Relaxed structures: Ru3Ir

In Ru3Ir, one Ru atom in 18 was replaced by Fe, Ni or Cu. All runs used one cell of 24 atoms, in which the atoms and the lattice relaxed.

Ru3Ir (P63/mmc), relaxed in r2SCAN:
{"group": "P6_3/mmc", "cell": {"a": 5.422, "c": 4.29}, "sites": [["Ir", "2d", "1/3", "2/3", 0.75], ["Ru", "6h", 0.1659, 0.3317, 0.25]]}

Ru3Ir (P63/mmc), relaxed in HISS:
{"group": "P6_3/mmc", "cell": {"a": 5.364, "c": 4.234}, "sites": [["Ir", "2c", "1/3", "2/3", 0.25], ["Ru", "6h", 0.1658, 0.3316, 0.75]]}

Ru3Ir (P63/mmc), relaxed in HSE06:
{"group": "P6_3/mmc", "cell": {"a": 5.388, "c": 4.255}, "sites": [["Ir", "2c", "1/3", "2/3", 0.25], ["Ru", "6h", 0.1658, 0.3317, 0.75]]}

Fe substituting for Ru in Ru3Ir (P63/mmc), 1 in 18, spin-polarized, relaxed in r2SCAN:
24
Lattice="-5.4178 0 4.2845 2.7098 -4.6894 4.2856 2.7098 4.6894 4.2856" pbc="T T T"
Ru 0.002 -1.555 3.202
Ru -1.342 0.777 3.211
Ru 1.343 0.784 3.214
Ir 0.001 -3.129 5.357
Ru 2.71 -3.134 5.358
Ru -4.081 -0.78 5.357
Ru -1.346 -0.774 5.356
Ru 1.348 -0.774 5.357
Ir -2.709 1.57 5.352
Ru 0.001 1.554 5.357
Ir 2.71 1.57 5.361
Ru 1.375 3.908 5.357
Ru -1.372 -3.913 7.495
Ir -2.708 -1.567 7.499
Ru -0.001 -1.555 7.511
Ir 2.709 -1.57 7.497
Ru -1.341 0.784 7.499
Ru 1.343 0.777 7.502
Ru 4.083 0.776 7.503
Fe -2.708 3.138 7.499
Ir 0.002 3.12 7.501
Ru -1.335 -0.78 9.64
Ru 1.337 -0.781 9.642
Ru 0.001 1.555 9.64

Fe substituting for Ru in Ru3Ir (P63/mmc), 1 in 18, spin-polarized, relaxed in PBEsol:
24
Lattice="-5.3853 0 4.2621 2.6928 -4.6645 4.2623 2.6928 4.6645 4.2623" pbc="T T T"
Ru 0 -1.548 3.191
Ru -1.34 0.772 3.196
Ru 1.343 0.784 3.195
Ir 0 -3.113 5.328
Ru 2.692 -3.116 5.329
Ru -4.059 -0.781 5.316
Ru -1.342 -0.771 5.328
Ru 1.342 -0.771 5.328
Ru 0 1.546 5.328
Ir -2.692 1.571 5.34
Ir 2.692 1.571 5.316
Ru 1.368 3.885 5.316
Ru -1.361 -3.901 7.46
Ir -2.692 -1.555 7.459
Ir 2.703 -1.557 7.46
Ru 0.001 -1.548 7.465
Ru -1.342 0.784 7.461
Ru 1.341 0.772 7.459
Ru 4.055 0.764 7.458
Fe -2.692 3.116 7.459
Ir -0.01 3.107 7.457
Ru -1.326 -0.781 9.601
Ru 1.325 -0.779 9.602
Ru 0.002 1.548 9.589

Fe substituting for Ru in Ru3Ir (P63/mmc), 1 in 18, spin-polarized, relaxed in HISS:
24
Lattice="-5.348 0 4.2596 2.6749 -4.6679 4.2607 2.6749 4.6679 4.2607" pbc="T T T"
Ru 0 -1.553 3.184
Ru -1.323 0.756 3.19
Ru 1.323 0.761 3.197
Ir 0.001 -3.105 5.325
Ru 2.678 -3.117 5.325
Ru -4.027 -0.752 5.339
Ru -1.326 -0.757 5.326
Ru 1.327 -0.757 5.325
Ir -2.674 1.565 5.311
Ru 0.001 1.554 5.325
Ir 2.675 1.565 5.34
Ru 1.35 3.91 5.339
Ru -1.355 -3.894 7.45
Ir 2.673 -1.574 7.45
Ir -2.673 -1.575 7.455
Ru 0.002 -1.553 7.466
Ru -1.321 0.761 7.454
Ru 1.324 0.756 7.461
Ru 4.031 0.774 7.462
Fe -2.673 3.096 7.455
Ir 0.003 3.094 7.462
Ru -1.32 -0.752 9.571
Ru 1.326 -0.758 9.572
Ru -0.002 1.551 9.587

Fe substituting for Ru in Ru3Ir (P63/mmc), 1 in 18, spin-polarized, relaxed in HSE06:
24
Lattice="-5.389 0 4.2571 2.6963 -4.6625 4.2594 2.6963 4.6625 4.2594" pbc="T T T"
Ru 0.003 -1.543 3.177
Ru -1.327 0.772 3.189
Ru 1.328 0.777 3.197
Ir 0.002 -3.111 5.323
Ru 2.696 -3.118 5.325
Ru -4.058 -0.769 5.334
Ru -1.336 -0.769 5.322
Ru 1.339 -0.769 5.324
Ru 0.002 1.545 5.323
Ir -2.694 1.555 5.309
Ir 2.697 1.555 5.338
Ru 1.366 3.89 5.334
Ru -1.369 -3.885 7.447
Ir 2.69 -1.565 7.448
Ru -1.325 0.777 7.449
Ir -2.693 -1.563 7.452
Ru 0 -1.543 7.47
Ru 1.33 0.772 7.457
Ru 4.069 0.778 7.459
Fe -2.693 3.117 7.452
Ir 0.009 3.098 7.458
Ru -1.328 -0.769 9.57
Ru 1.333 -0.773 9.572
Ru 0.003 1.545 9.581

Ni substituting for Ru in Ru3Ir (P63/mmc), 1 in 18, relaxed in r2SCAN:
24
Lattice="-5.4071 0 4.2797 2.7044 -4.6852 4.2808 2.7044 4.6852 4.2808" pbc="T T T"
Ru -0.001 -1.555 3.203
Ru -1.345 0.774 3.208
Ru 1.344 0.784 3.208
Ir -2.7 1.577 5.35
Ir 0.001 -3.125 5.351
Ru 2.704 -3.129 5.353
Ru -4.077 -0.785 5.35
Ru -1.344 -0.772 5.351
Ru 1.346 -0.772 5.35
Ru 0.001 1.552 5.351
Ir 2.701 1.577 5.351
Ru 1.378 3.905 5.35
Ru -1.365 -3.912 7.49
Ir -2.703 -1.561 7.49
Ru 0.003 -1.555 7.498
Ir 2.707 -1.566 7.492
Ru -1.342 0.784 7.493
Ru 1.346 0.774 7.493
Ru 4.071 0.774 7.492
Ni -2.703 3.12 7.49
Ir -0.001 3.12 7.49
Ru -1.328 -0.785 9.63
Ru 1.328 -0.78 9.632
Ru 0.002 1.556 9.629

Ni substituting for Ru in Ru3Ir (P63/mmc), 1 in 18, relaxed in PBEsol:
24
Lattice="-5.3832 0 4.2653 2.6923 -4.6645 4.2662 2.6923 4.6645 4.2662" pbc="T T T"
Ru -0.001 -1.548 3.193
Ru -1.34 0.771 3.197
Ru 1.338 0.78 3.197
Ir 0.001 -3.111 5.332
Ru 2.692 -3.116 5.334
Ru -4.058 -0.781 5.332
Ru -1.339 -0.769 5.333
Ru 1.34 -0.769 5.332
Ru 0.001 1.546 5.332
Ir -2.689 1.569 5.332
Ir 2.69 1.569 5.333
Ru 1.369 3.887 5.331
Ru -1.358 -3.894 7.465
Ir -2.691 -1.554 7.465
Ir 2.694 -1.559 7.466
Ru 0.002 -1.548 7.472
Ru -1.337 0.78 7.468
Ru 1.341 0.771 7.468
Ru 4.051 0.771 7.466
Ni -2.691 3.107 7.465
Ir -0.001 3.106 7.465
Ru -1.324 -0.781 9.598
Ru 1.324 -0.777 9.6
Ru 0.002 1.549 9.597

Ni substituting for Ru in Ru3Ir (P63/mmc), 1 in 18, relaxed in HISS:
24
Lattice="-5.3489 0 4.2247 2.6765 -4.6356 4.2272 2.6765 4.6356 4.2272" pbc="T T T"
Ru -0.002 -1.537 3.16
Ru -1.326 0.763 3.165
Ru 1.329 0.776 3.166
Ir 0.002 -3.092 5.283
Ru 2.675 -3.097 5.286
Ru -4.036 -0.778 5.286
Ru -1.327 -0.762 5.284
Ru 1.331 -0.762 5.282
Ru 0.002 1.531 5.283
Ir -2.667 1.56 5.275
Ir 2.67 1.56 5.291
Ru 1.37 3.866 5.286
Ru -1.353 -3.868 7.395
Ir -2.673 -1.545 7.395
Ru 0.005 -1.537 7.406
Ir 2.673 -1.549 7.399
Ru -1.326 0.776 7.4
Ru 1.33 0.763 7.401
Ru 4.033 0.768 7.398
Ni -2.673 3.085 7.395
Ir 0.007 3.086 7.394
Ru -1.31 -0.778 9.505
Ru 1.309 -0.769 9.507
Ru 0.004 1.539 9.507

Ni substituting for Ru in Ru3Ir (P63/mmc), 1 in 18, relaxed in HSE06:
24
Lattice="-5.3729 0 4.2464 2.6882 -4.6554 4.2486 2.6882 4.6554 4.2486" pbc="T T T"
Ru -0.002 -1.544 3.176
Ru -1.333 0.767 3.182
Ru 1.336 0.78 3.183
Ir 0.002 -3.105 5.31
Ru 2.688 -3.11 5.313
Ru -4.053 -0.78 5.312
Ru -1.333 -0.765 5.311
Ru 1.336 -0.765 5.309
Ru 0.001 1.54 5.31
Ir -2.68 1.566 5.302
Ir 2.683 1.566 5.318
Ru 1.374 3.882 5.312
Ru -1.358 -3.885 7.433
Ir -2.685 -1.552 7.433
Ir 2.685 -1.556 7.435
Ru 0.005 -1.544 7.443
Ru -1.333 0.78 7.437
Ru 1.336 0.767 7.438
Ru 4.049 0.77 7.436
Ni -2.685 3.1 7.433
Ir 0.006 3.099 7.433
Ru -1.317 -0.78 9.554
Ru 1.317 -0.774 9.556
Ru 0.004 1.546 9.556

Cu substituting for Ru in Ru3Ir (P63/mmc), 1 in 18, relaxed in r2SCAN:
24
Lattice="-5.4125 0 4.2872 2.7079 -4.6876 4.2893 2.7079 4.6876 4.2893" pbc="T T T"
Ru 0.002 -1.555 3.204
Ru -1.341 0.774 3.209
Ru 1.339 0.78 3.216
Ir -2.704 1.569 5.344
Ir 0.001 -3.127 5.361
Ru 2.709 -3.131 5.363
Ru -4.079 -0.779 5.373
Ru -1.344 -0.771 5.361
Ru 1.347 -0.771 5.361
Ru 0.001 1.554 5.361
Ir 2.706 1.569 5.378
Ru 1.377 3.908 5.373
Ru -1.367 -3.905 7.501
Ir -2.705 -1.565 7.504
Ru 0.001 -1.555 7.517
Ir 2.702 -1.569 7.504
Ru -1.336 0.78 7.506
Ru 1.344 0.774 7.512
Ru 4.077 0.782 7.51
Cu -2.705 3.121 7.504
Ir 0.009 3.118 7.507
Ru -1.331 -0.779 9.636
Ru 1.334 -0.779 9.638
Ru 0.001 1.557 9.648

Cu substituting for Ru in Ru3Ir (P63/mmc), 1 in 18, relaxed in PBEsol:
24
Lattice="-5.3881 0 4.2725 2.6954 -4.667 4.2742 2.6954 4.667 4.2742" pbc="T T T"
Ru 0.001 -1.549 3.193
Ru -1.337 0.771 3.199
Ru 1.333 0.776 3.205
Ir 0.001 -3.112 5.342
Ru 2.697 -3.117 5.344
Ru -1.339 -0.769 5.343
Ru 1.341 -0.769 5.341
Ru 0.001 1.547 5.342
Ir -2.692 1.561 5.326
Ru -4.059 -0.775 5.353
Ir 2.695 1.561 5.358
Ru 1.368 3.891 5.353
Ru -1.359 -3.888 7.475
Ir -2.693 -1.558 7.478
Ir 2.689 -1.562 7.477
Ru 0.001 -1.549 7.491
Ru -1.331 0.776 7.479
Ru 1.339 0.771 7.485
Ru 4.056 0.779 7.483
Cu -2.693 3.108 7.478
Ir 0.009 3.105 7.481
Ru -1.327 -0.775 9.603
Ru 1.33 -0.776 9.606
Ru 0.001 1.55 9.614

Cu substituting for Ru in Ru3Ir (P63/mmc), 1 in 18, relaxed in HISS:
24
Lattice="-5.3556 0 4.2342 2.6815 -4.6385 4.2388 2.6815 4.6385 4.2388" pbc="T T T"
Ru 0.004 -1.535 3.163
Ru -1.321 0.764 3.168
Ru 1.322 0.771 3.178
Ir 0.003 -3.095 5.297
Ru 2.683 -3.101 5.301
Ru -4.037 -0.768 5.315
Ru -1.328 -0.762 5.296
Ru 1.335 -0.762 5.297
Ru 0.003 1.535 5.297
Ir -2.672 1.551 5.27
Ir 2.678 1.551 5.323
Ru 1.369 3.87 5.316
Ru -1.355 -3.861 7.411
Ir -2.675 -1.551 7.414
Ir 2.673 -1.555 7.415
Ru 0.002 -1.535 7.43
Ru -1.316 0.771 7.415
Ru 1.327 0.764 7.425
Ru 4.043 0.777 7.421
Cu -2.675 3.085 7.414
Ir 0.015 3.084 7.417
Ru -1.312 -0.768 9.513
Ru 1.318 -0.768 9.516
Ru 0.005 1.537 9.531

Cu substituting for Ru in Ru3Ir (P63/mmc), 1 in 18, relaxed in HSE06:
24
Lattice="-5.3794 0 4.255 2.693 -4.6583 4.2592 2.693 4.6583 4.2592" pbc="T T T"
Ru 0.003 -1.543 3.178
Ru -1.328 0.768 3.184
Ru 1.328 0.774 3.193
Ir 0.003 -3.108 5.322
Ru 2.694 -3.113 5.326
Ru -4.055 -0.771 5.339
Ru -1.334 -0.765 5.322
Ru 1.339 -0.765 5.322
Ru 0.003 1.542 5.322
Ir -2.685 1.556 5.297
Ir 2.69 1.556 5.348
Ru 1.374 3.886 5.34
Ru -1.36 -3.878 7.446
Ir -2.687 -1.557 7.45
Ir 2.685 -1.561 7.45
Cu -2.687 3.1 7.45
Ru 0.002 -1.543 7.466
Ru -1.323 0.774 7.451
Ru 1.334 0.768 7.461
Ru 4.058 0.78 7.457
Ir 0.014 3.098 7.454
Ru -1.319 -0.771 9.56
Ru 1.325 -0.772 9.563
Ru 0.004 1.545 9.578
